Relaxed structures: Mo4S2Se3Te3

In Mo4S2Se3Te3, one Te atom in 6 (site 3 of 3) was replaced by Cl, As or Br. All runs used one cell of 24 atoms, in which the atoms and the lattice relaxed.

Mo4S2Se3Te3 (P1), relaxed in HSE06+D3(BJ):
24
Lattice="-1.0806 -3.2776 5.5341 1.0803 -3.2779 -5.5343 13.1784 1.6395 0.1451" pbc="T T T"
Mo 10.782 -1.64 -4.21
Se 2.284 -3.276 -3.365
Te 5.711 -3.276 -2.688
Se 8.84 -1.64 -2.656
Te 12.24 -1.64 -1.975
Mo 10.215 -3.279 -1.388
Mo 10.215 -0.001 -1.388
Mo 3.497 -3.276 -1.172
Se 1.685 -4.915 -0.599
Se 1.686 -1.637 -0.599
S 4.782 -4.915 -0.002
S 4.782 -1.637 -0.002
Te 7.978 -3.279 0.081
Te 7.978 -0.002 0.081
S 11.317 -3.279 0.709
S 11.317 -0.001 0.709
Mo 9.701 -1.64 1.324
Mo 2.978 -4.915 1.532
Mo 2.979 -1.637 1.532
Se 1.204 -3.276 2.169
Te 4.631 -3.276 2.847
Se 7.759 -1.64 2.878
Te 11.16 -1.64 3.559
Mo 2.416 -3.276 4.362

Cl substituting for Te (site 3 of 3) in Mo4S2Se3Te3 (P1), 1 in 6, relaxed in r2SCAN+D3(BJ):
24
Lattice="-1.1267 -3.3343 5.6631 1.1268 -3.3359 -5.664 13.6672 1.6674 0.1336" pbc="T T T"
Mo 11.162 -1.667 -4.34
Se 2.467 -3.337 -3.398
Cl 5.623 -3.335 -2.764
Se 9.208 -1.674 -2.749
Te 12.628 -1.666 -2.06
Mo 10.585 -3.336 -1.453
Mo 10.576 0 -1.459
Mo 3.665 -3.333 -1.135
Se 1.838 -4.984 -0.585
Se 1.836 -1.687 -0.585
S 4.955 -5.01 0.022
Te 8.32 -3.335 0.032
S 4.959 -1.661 0.022
Te 8.325 0 0.045
S 11.652 -3.335 0.688
S 11.649 0 0.684
Mo 10.036 -1.669 1.323
Mo 3.139 -1.647 1.548
Mo 3.138 -5.022 1.554
Se 1.383 -3.334 2.242
Te 4.747 -3.334 2.925
Se 8.082 -1.661 2.914
Te 11.503 -1.669 3.602
Mo 2.532 -3.337 4.52

Cl substituting for Te (site 3 of 3) in Mo4S2Se3Te3 (P1), 1 in 6, relaxed in rVV10 (doubtful: it relaxed to a cell whose proportions differ from the given one's by over 8%):
24
Lattice="-1.1312 -3.3888 5.7489 1.1311 -3.3892 -5.7491 13.7664 1.6947 0.1446" pbc="T T T"
Mo 11.242 -1.693 -4.394
Se 2.459 -3.39 -3.453
Cl 5.699 -3.388 -2.798
Se 9.256 -1.701 -2.773
Te 12.737 -1.693 -2.079
Mo 10.66 -3.39 -1.457
Mo 10.651 0.001 -1.463
Mo 3.696 -3.387 -1.16
Se 1.831 -5.065 -0.598
Se 1.83 -1.714 -0.598
S 5.005 -5.095 0.013
S 5.008 -1.683 0.013
Te 8.353 -3.389 0.051
Te 8.357 0 0.064
S 11.748 -3.389 0.711
S 11.745 0.001 0.707
Mo 10.112 -1.695 1.355
Mo 3.164 -5.118 1.572
Mo 3.164 -1.66 1.569
Se 1.381 -3.388 2.265
Te 4.809 -3.389 2.958
Se 8.125 -1.687 2.975
Te 11.61 -1.696 3.669
Mo 2.555 -3.391 4.581

Cl substituting for Te (site 3 of 3) in Mo4S2Se3Te3 (P1), 1 in 6, relaxed in HSE06+D3(BJ):
24
Lattice="-1.114 -3.2551 5.5219 1.1112 -3.2615 -5.5262 13.1061 1.6351 0.0535" pbc="T T T"
Mo 10.744 -1.627 -4.305
Se 2.288 -3.265 -3.337
Se 8.777 -1.637 -2.771
Cl 5.453 -3.249 -2.682
Te 12.19 -1.63 -2.067
Mo 10.162 -3.258 -1.491
Mo 10.154 0.001 -1.499
Mo 3.52 -3.235 -1.122
Se 1.703 -4.873 -0.577
Se 1.67 -1.654 -0.6
Te 7.913 -3.257 -0.052
S 4.794 -4.901 0.032
S 4.851 -1.618 0.021
Te 7.924 0.004 -0.032
S 11.256 -3.258 0.61
S 11.251 0.001 0.606
Mo 9.629 -1.631 1.216
Mo 2.999 -1.58 1.471
Mo 2.987 -4.911 1.553
Se 1.235 -3.239 2.156
Se 7.665 -1.615 2.751
Te 4.598 -3.237 2.853
Te 11.081 -1.627 3.453
Mo 2.395 -3.282 4.401

As substituting for Te (site 3 of 3) in Mo4S2Se3Te3 (P1), 1 in 6, relaxed in r2SCAN+D3(BJ):
24
Lattice="-1.1148 -3.3454 5.6674 1.1149 -3.3455 -5.6674 13.4613 1.6727 0.1235" pbc="T T T"
Mo 10.96 -1.67 -4.334
Se 2.43 -3.346 -3.431
As 5.645 -3.345 -2.781
Se 9.023 -1.682 -2.732
Te 12.437 -1.67 -2.057
Mo 10.385 0 -1.454
Mo 10.396 -3.346 -1.446
Mo 3.655 -3.345 -1.207
Se 1.831 -5.026 -0.61
Se 1.832 -1.665 -0.609
S 4.906 -5.016 -0.003
Te 8.131 -3.346 0.036
S 4.906 -1.675 -0.003
Te 8.138 0 0.057
S 11.457 -3.345 0.695
S 11.451 0 0.69
Mo 9.845 -1.676 1.332
Mo 3.114 -5.044 1.579
Mo 3.114 -1.647 1.58
Se 1.358 -3.345 2.247
Te 4.747 -3.346 2.906
Se 7.908 -1.663 2.935
Te 11.324 -1.675 3.608
Mo 2.544 -3.345 4.483

As substituting for Te (site 3 of 3) in Mo4S2Se3Te3 (P1), 1 in 6, relaxed in rVV10 (doubtful: it relaxed to a cell whose proportions differ from the given one's by over 8%):
24
Lattice="-1.1113 -3.4025 5.7604 1.1111 -3.4024 -5.7604 13.5972 1.7018 0.1609" pbc="T T T"
Mo 11.067 -1.699 -4.367
Se 2.429 -3.402 -3.489
As 5.712 -3.402 -2.837
Se 9.103 -1.712 -2.73
Te 12.579 -1.699 -2.056
Mo 10.505 -3.403 -1.425
Mo 10.492 0 -1.434
Mo 3.685 -3.401 -1.232
Se 1.826 -5.11 -0.619
Se 1.827 -1.693 -0.618
S 4.953 -5.101 -0.017
S 4.954 -1.702 -0.017
Te 8.2 -3.403 0.086
Te 8.205 0 0.106
S 11.586 -3.403 0.743
S 11.58 0 0.737
Mo 9.955 -1.704 1.392
Mo 3.147 -5.129 1.6
Mo 3.147 -1.674 1.6
Se 1.36 -3.401 2.281
Te 4.815 -3.402 2.943
Se 7.991 -1.691 3.03
Te 11.469 -1.704 3.701
Mo 2.576 -3.402 4.552

Br substituting for Te (site 3 of 3) in Mo4S2Se3Te3 (P1), 1 in 6, relaxed in r2SCAN+D3(BJ):
24
Lattice="-1.1132 -3.3438 5.6715 1.1131 -3.3461 -5.6729 13.6781 1.6728 0.1691" pbc="T T T"
Mo 11.16 -1.673 -4.308
Se 2.473 -3.347 -3.405
Br 5.767 -3.345 -2.754
Se 9.214 -1.678 -2.708
Te 12.628 -1.671 -2.03
Mo 10.588 -3.345 -1.415
Mo 10.581 0 -1.42
Mo 3.651 -3.342 -1.132
Se 1.822 -5.001 -0.593
Se 1.82 -1.69 -0.593
S 4.942 -5.024 0.009
S 4.946 -1.667 0.01
Te 8.329 -3.345 0.082
Te 8.332 0 0.088
S 11.658 -3.345 0.724
S 11.657 0 0.721
Mo 10.047 -1.672 1.364
Mo 3.129 -5.019 1.544
Mo 3.13 -1.67 1.538
Se 1.369 -3.344 2.244
Te 4.743 -3.344 2.922
Se 8.101 -1.666 2.964
Te 11.516 -1.672 3.642
Mo 2.532 -3.347 4.519

Br substituting for Te (site 3 of 3) in Mo4S2Se3Te3 (P1), 1 in 6, relaxed in rVV10 (doubtful: it relaxed to a cell whose proportions differ from the given one's by over 8%):
24
Lattice="-1.1167 -3.3983 5.7592 1.1169 -3.3993 -5.7598 13.7858 1.699 0.1838" pbc="T T T"
Mo 11.248 -1.701 -4.362
Se 2.462 -3.4 -3.459
Br 5.859 -3.399 -2.79
Se 9.27 -1.705 -2.731
Te 12.746 -1.699 -2.048
Mo 10.671 -3.399 -1.418
Mo 10.665 0 -1.422
Mo 3.68 -3.397 -1.163
Se 1.815 -5.082 -0.602
Se 1.814 -1.717 -0.602
S 4.988 -5.108 0.002
S 4.99 -1.69 0.003
Te 8.37 -3.399 0.103
Te 8.371 0 0.109
S 11.762 -3.399 0.749
S 11.762 0 0.746
Mo 10.132 -1.699 1.397
Mo 3.155 -5.118 1.567
Mo 3.155 -1.68 1.564
Se 1.368 -3.399 2.272
Te 4.808 -3.399 2.96
Se 8.153 -1.694 3.028
Te 11.632 -1.699 3.711
Mo 2.555 -3.401 4.581

Br substituting for Te (site 3 of 3) in Mo4S2Se3Te3 (P1), 1 in 6, relaxed in HSE06+D3(BJ):
24
Lattice="-1.0992 -3.2645 5.5315 1.0979 -3.2701 -5.535 13.1207 1.6363 0.0913" pbc="T T T"
Mo 10.745 -1.635 -4.273
Se 2.295 -3.274 -3.346
Br 5.591 -3.262 -2.678
Se 8.787 -1.64 -2.73
Te 12.195 -1.634 -2.036
Mo 10.169 -3.267 -1.452
Mo 10.162 0 -1.458
Mo 3.506 -3.25 -1.123
Se 1.688 -4.887 -0.585
Se 1.665 -1.654 -0.599
S 4.788 -4.911 0.018
Te 7.927 -3.267 0.002
S 4.827 -1.624 0.013
Te 7.932 0.003 0.012
S 11.267 -3.267 0.647
S 11.265 0 0.644
Mo 9.644 -1.634 1.258
Mo 2.984 -4.907 1.534
Mo 2.99 -1.617 1.483
Se 1.22 -3.258 2.164
Se 7.689 -1.624 2.804
Te 4.603 -3.256 2.857
Te 11.098 -1.632 3.496
Mo 2.397 -3.282 4.4
